Relaxed structures: Li3LaPAs

In Li3LaPAs, every As atom was replaced by Sb or Bi. Each began in the structure of Li3LaPAs, and the atoms and the lattice relaxed within its symmetry.

Li3LaPSb (P3m1), held on the lattice of Li3LaPAs, relaxed in PBE (VASP):
{"group": "P3m1", "cell": {"a": 4.294, "c": 6.964}, "sites": [["La", "1a", 0, 0, 0.0242], ["Li", "1a", 0, 0, 0.508], ["Li", "1b", "1/3", "2/3", 0.6201], ["Li", "1c", "2/3", "1/3", 0.3482], ["P", "1b", "1/3", "2/3", 0.2615], ["Sb", "1c", "2/3", "1/3", 0.7379]]}
